Relaxed structures: NiTi

The crystal structure of NiTi was changed from P21/m to I4/mmm or CsCl type. The composition was held, and the atoms and the lattice relaxed within each structure's symmetry.

NiTi (I4/mmm), spin-polarized, unstable to distortion according to a learned potential, relaxed in PBEsol (VASP):
{"group": "I4/mmm", "cell": {"a": 6.12, "c": 11.136}, "sites": [["Ni", "16m", 0.2263, 0.2263, 0.1279], ["Ti", "2a", 0, 0, 0], ["Ti", "2b", 0, 0, 0.5], ["Ti", "4c", 0, 0.5, 0], ["Ti", "4d", 0, 0.5, 0.25], ["Ti", "4e", 0, 0, 0.2744]]}
